Relaxed structures from a DFT study of Al on Zn's site in ZnInGaO4 (R3m); ordered model

They can include metastable forms, forms that only their symmetry keeps from distorting, and reference structures, such as a clean host or a free molecule. Many lattices were held, and may come from another functional.

A supercell with the defect (1 Al, 9 Ga, 9 In, 36 O and 8 Zn atoms, charge +1), relaxed in r2SCAN:
63
Lattice="-4.9757 -8.6182 0 -9.9514 0 0 3.3171 -3.8303 -8.603" pbc="T T T"
Zn -3.321 -9.578 -8.593
Zn -4.981 -6.703 -8.593
Al -6.636 -3.83 -8.597
O -1.656 -10.701 -8.114
O 0.002 -7.651 -8.051
O -1.651 -4.788 -8.051
O -5.12 -4.7 -8.114
O 1.801 -4.704 -8.107
O -8.287 -10.528 -8.048
O -4.98 -10.532 -8.045
O -6.638 -7.663 -8.045
O -3.312 -7.656 -8.049
O -9.981 -9.586 -6.151
O -3.34 -3.852 -6.151
Ga -8.299 -10.537 -6.084
Ga -4.973 -10.532 -6.074
O -6.634 -9.576 -6.076
O -3.294 -9.586 -6.145
Ga -9.957 -7.659 -6.078
Ga -6.632 -7.66 -6.074
Ga -3.319 -7.662 -6.07
O -8.292 -6.68 -6.125
O -4.973 -6.679 -6.145
O -1.667 -6.708 -6.068
Ga -1.66 -4.793 -6.078
O -6.636 -3.832 -6.121
O 0.02 -3.842 -6.125
Ga -11.61 -10.544 -6.044
Ga -8.285 -4.784 -6.042
Ga -4.985 -4.783 -6.044
O -9.938 -7.672 -4.13
O -6.607 -7.659 -4.108
O -3.359 -7.684 -4.104
O -8.284 -4.783 -4.104
O -4.983 -4.789 -4.109
O -1.662 -4.77 -4.13
O -6.639 -1.921 -4.109
O -3.332 -1.923 -4.139
O 0.015 -1.892 -4.108
In -6.641 -9.579 -3.056
In -11.61 -6.703 -3.066
In -13.264 -9.579 -3.008
In -9.95 -9.577 -3.038
In -8.29 -6.704 -3.033
In -4.976 -6.696 -3.008
In -9.951 -3.827 -3.033
In -6.633 -3.829 -3.012
In -3.318 -3.828 -3.038
O -11.609 -8.611 -1.979
O -8.279 -8.624 -1.983
O -6.63 -5.75 -1.962
O -9.956 -5.748 -1.994
O -3.311 -5.748 -1.978
O -8.295 -2.865 -1.962
O -4.969 -2.868 -1.982
O -1.657 -2.857 -1.983
O -4.98 -8.62 -1.816
Zn -11.606 -8.607 -0.004
Zn -8.287 -8.608 -0.009
Zn -13.258 -5.745 -0.004
Zn -9.95 -5.743 -0.02
Zn -11.601 -2.87 -0.009
Zn -4.974 -2.87 -0.016

A supercell with the defect (1 Al, 25 Ga, 25 In, 100 O and 24 Zn atoms, charge +1), relaxed in r2SCAN:
175
Lattice="-8.2929 -4.7879 8.603 0 9.5758 8.603 -8.2929 4.7879 -8.603" pbc="T T T"
Al -8.292 4.788 -8.595
O -8.292 4.788 -6.127
Ga -9.943 3.835 -6.039
Ga -6.642 3.835 -6.039
Ga -8.292 6.694 -6.039
O -9.94 3.837 -4.106
O -6.645 3.837 -4.106
O -8.292 6.691 -4.106
In -13.266 1.917 -3.05
In -3.319 1.917 -3.051
In -8.292 10.531 -3.05
In -9.949 1.915 -3.027
In -6.635 1.915 -3.027
In -11.609 4.79 -3.027
In -8.292 4.788 -2.998
In -4.975 4.79 -3.027
In -9.952 7.66 -3.027
In -6.632 7.66 -3.027
O -11.613 2.871 -1.98
O -8.292 2.867 -1.968
O -4.971 2.871 -1.98
O -9.956 5.749 -1.968
O -6.628 5.749 -1.968
O -8.292 8.623 -1.98
Zn -3.316 0.002 -0.006
Zn -11.61 2.873 -0.006
Zn -8.292 2.866 0.009
Zn -4.975 2.873 -0.006
Zn -9.957 5.749 0.009
Zn -6.628 5.749 0.009
Zn -8.292 8.619 -0.006
O -13.275 1.911 0.553
O -9.958 1.906 0.554
O -6.627 1.906 0.554
O -3.309 1.911 0.553
O -11.621 4.787 0.554
O -8.292 4.788 0.552
O -4.964 4.787 0.554
O -9.956 7.671 0.554
O -6.629 7.671 0.554
O -8.292 10.542 0.553
Ga -11.61 -0.967 2.527
Ga -8.292 -0.96 2.53
Ga -4.974 -0.967 2.527
O -13.293 -0.021 2.46
O -9.956 -0.007 2.508
O -6.628 -0.007 2.508
O -3.291 -0.02 2.46
Ga -13.277 1.91 2.522
Ga -9.954 1.912 2.524
Ga -6.63 1.912 2.524
Ga -3.308 1.91 2.522
O -14.957 2.862 2.46
O -11.62 2.867 2.506
O -8.292 2.869 2.5
O -4.965 2.867 2.506
O -1.627 2.862 2.46
Ga -14.935 4.792 2.527
Ga -11.614 4.787 2.524
Ga -8.292 4.788 2.523
Ga -4.97 4.787 2.524
Ga -1.649 4.792 2.528
O -13.277 5.745 2.508
O -9.954 5.748 2.5
O -6.63 5.748 2.5
O -3.307 5.745 2.508
Ga -13.27 7.662 2.53
Ga -9.952 7.666 2.524
Ga -6.632 7.666 2.524
Ga -3.314 7.662 2.53
O -11.613 8.627 2.508
O -8.292 8.63 2.506
O -4.971 8.627 2.508
Ga -11.617 10.539 2.527
Ga -8.292 10.544 2.522
Ga -4.967 10.539 2.527
O -9.956 11.523 2.46
O -6.628 11.523 2.46
O -11.622 -0.95 4.48
O -8.292 -0.955 4.486
O -4.962 -0.95 4.48
O -13.285 1.905 4.467
O -9.954 1.916 4.475
O -6.631 1.916 4.475
O -3.299 1.905 4.467
O -14.927 4.773 4.48
O -11.61 4.786 4.475
O -8.292 4.788 4.473
O -4.974 4.786 4.475
O -1.657 4.773 4.48
O -13.266 7.66 4.486
O -9.949 7.663 4.475
O -6.635 7.663 4.475
O -3.318 7.66 4.486
O -11.597 10.541 4.48
O -4.988 10.541 4.48
O -8.292 10.554 4.467
In -11.61 2.873 5.546
In -8.292 2.876 5.548
In -4.974 2.873 5.547
In -9.949 5.744 5.548
In -6.636 5.744 5.549
In -8.292 8.619 5.547
In -8.292 -2.862 5.58
In -9.952 0.006 5.551
In -6.633 0.006 5.551
In -13.264 5.742 5.551
In -3.321 5.742 5.551
In -14.918 8.613 5.58
In -11.604 8.617 5.551
In -4.98 8.617 5.551
In -1.667 8.613 5.58
O -9.951 -1.912 6.626
O -6.634 -1.912 6.626
O -11.607 0.963 6.619
O -8.292 0.962 6.612
O -4.977 0.963 6.619
O -13.263 3.83 6.619
O -9.951 3.831 6.613
O -6.634 3.831 6.613
O -3.322 3.83 6.619
O -14.924 6.702 6.626
O -11.606 6.701 6.612
O -8.292 6.704 6.613
O -4.979 6.701 6.612
O -1.66 6.702 6.626
O -13.266 9.575 6.626
O -9.948 9.572 6.619
O -6.637 9.572 6.619
O -3.319 9.575 6.626
Zn -9.952 -1.916 8.597
Zn -6.633 -1.916 8.597
Zn -11.599 0.962 8.596
Zn -8.292 0.977 8.58
Zn -4.986 0.962 8.596
Zn -13.259 3.838 8.596
Zn -9.946 3.833 8.585
Zn -6.638 3.833 8.585
Zn -3.325 3.838 8.596
Zn -14.928 6.703 8.597
Zn -11.593 6.694 8.58
Zn -8.292 6.698 8.585
Zn -4.991 6.694 8.58
Zn -1.657 6.703 8.597
Zn -13.269 9.577 8.597
Zn -9.953 9.565 8.596
Zn -6.631 9.565 8.596
O -8.292 -3.042 9.093
O -15.073 8.703 9.093
O -1.511 8.703 9.093
O -9.932 -0.008 9.158
O -6.653 -0.008 9.158
O -11.602 2.877 9.162
O -8.292 2.878 9.168
O -4.982 2.877 9.162
O -9.946 5.743 9.168
O -6.638 5.743 9.168
O -13.265 5.766 9.158
O -3.319 5.766 9.158
O -11.626 8.606 9.158
O -8.292 8.61 9.162
O -4.959 8.606 9.158
O -8.292 0.975 11.143
Ga -8.292 2.885 11.144
O -9.948 3.832 11.136
O -6.637 3.832 11.136
Ga -9.941 5.74 11.144
Ga -6.644 5.74 11.144
O -11.594 6.695 11.143
O -8.292 6.7 11.136
O -4.99 6.695 11.143
O -8.292 2.903 13.125
O -9.925 5.731 13.125
O -6.66 5.731 13.125
O -8.292 4.788 15.398

A supercell with the defect (1 Al, 9 Ga, 9 In, 36 O and 8 Zn atoms, charge +1), relaxed in HSE06:
63
Lattice="-4.9688 -8.6062 0 -9.9376 0 0 3.3125 -3.825 -8.6122" pbc="T T T"
Zn -3.316 -9.567 -8.609
Zn -4.976 -6.693 -8.609
O -1.653 -10.689 -8.12
O 0.005 -7.642 -8.05
O -1.647 -4.779 -8.05
O -5.115 -4.692 -8.12
O 1.802 -4.696 -8.114
O -8.275 -10.514 -8.046
O -4.972 -10.518 -8.044
O -6.627 -7.652 -8.044
O -3.308 -7.646 -8.049
Ga -8.287 -10.522 -6.085
Ga -4.965 -10.517 -6.076
O -9.969 -9.574 -6.147
O -6.624 -9.563 -6.076
O -3.286 -9.573 -6.14
Ga -3.312 -7.65 -6.072
Ga -9.942 -7.648 -6.081
Ga -6.621 -7.649 -6.076
O -8.279 -6.668 -6.122
O -4.964 -6.667 -6.14
O -1.664 -6.699 -6.07
Ga -1.657 -4.786 -6.081
O -6.625 -3.826 -6.116
O -3.337 -3.848 -6.147
O 0.024 -3.837 -6.122
Ga -11.594 -10.53 -6.039
Ga -8.271 -4.776 -6.038
Ga -4.978 -4.776 -6.039
O -9.924 -7.66 -4.133
O -3.353 -7.674 -4.105
O -6.596 -7.65 -4.108
O -8.271 -4.775 -4.103
O -4.976 -4.781 -4.107
O -1.658 -4.764 -4.133
O -6.628 -1.92 -4.107
O -3.326 -1.92 -4.141
O 0.015 -1.888 -4.108
In -6.631 -9.566 -3.062
In -11.592 -6.693 -3.073
In -13.243 -9.565 -3.015
In -9.935 -9.563 -3.047
In -8.277 -6.695 -3.042
In -4.967 -6.687 -3.015
In -9.936 -3.822 -3.042
In -6.622 -3.824 -3.016
In -3.311 -3.823 -3.047
O -11.591 -8.599 -1.993
O -8.267 -8.611 -1.998
O -9.94 -5.739 -2.007
O -6.619 -5.743 -1.976
O -3.304 -5.739 -1.993
O -8.283 -2.861 -1.976
O -4.959 -2.863 -1.993
O -1.653 -2.854 -1.997
O -4.97 -8.607 -1.823
Zn -11.592 -8.594 -0.009
Zn -8.273 -8.595 -0.016
Zn -13.24 -5.74 -0.009
Zn -9.936 -5.735 -0.024
Zn -4.965 -2.865 -0.02
Zn -1.644 -2.865 -0.016
Al -0.001 0 0.001

A supercell with the defect (1 Al, 9 Ga, 9 In, 36 O and 8 Zn atoms, charge +1), relaxed in PBEsol:
63
Lattice="-4.9748 -8.6167 0 -9.9497 0 0 3.3166 -3.8296 -8.5971" pbc="T T T"
Zn -3.321 -9.574 -8.587
Zn -4.979 -6.704 -8.587
Al -6.634 -3.83 -8.566
O -1.654 -10.679 -8.109
O -5.101 -4.708 -8.11
O 1.784 -4.713 -8.103
O -8.284 -10.526 -8.044
O -4.979 -10.53 -8.04
O -6.635 -7.662 -8.04
O -3.309 -7.654 -8.044
O 0.004 -7.65 -8.046
O -1.649 -4.786 -8.046
O -6.633 -3.831 -6.161
Ga -8.295 -10.535 -6.078
Ga -4.972 -10.529 -6.067
O -9.977 -9.584 -6.145
O -6.632 -9.575 -6.072
O -3.294 -9.583 -6.14
Ga -9.953 -7.658 -6.073
Ga -6.629 -7.659 -6.067
Ga -3.316 -7.66 -6.063
O -8.289 -6.681 -6.119
O -4.97 -6.679 -6.14
O -1.666 -6.707 -6.063
Ga -1.658 -4.792 -6.074
O -3.337 -3.85 -6.145
O 0.02 -3.84 -6.119
Ga -11.608 -10.538 -6.037
Ga -8.286 -4.785 -6.037
Ga -4.979 -4.785 -6.037
O -9.936 -7.67 -4.125
O -6.604 -7.658 -4.1
O -3.357 -7.683 -4.097
O -8.276 -4.778 -4.102
O -4.988 -4.786 -4.105
O -1.66 -4.77 -4.125
O -6.638 -1.927 -4.105
O -3.328 -1.922 -4.133
O 0.016 -1.891 -4.1
In -11.607 -6.701 -3.062
In -13.262 -9.576 -3
In -9.947 -9.576 -3.037
In -6.636 -9.576 -3.045
In -8.287 -6.702 -3.032
In -4.974 -6.698 -3
In -9.948 -3.826 -3.032
In -6.63 -3.828 -3.001
In -3.316 -3.827 -3.037
O -11.604 -8.61 -1.978
O -8.279 -8.621 -1.981
O -9.951 -5.745 -1.993
O -6.629 -5.75 -1.959
O -3.309 -5.744 -1.978
O -8.293 -2.866 -1.96
O -4.965 -2.867 -1.978
O -1.656 -2.859 -1.981
O -4.977 -8.618 -1.808
Zn -11.602 -8.605 -0.005
Zn -8.287 -8.605 -0.011
Zn -13.255 -5.743 -0.005
Zn -9.947 -5.741 -0.02
Zn -11.598 -2.872 -0.01
Zn -4.971 -2.868 -0.014
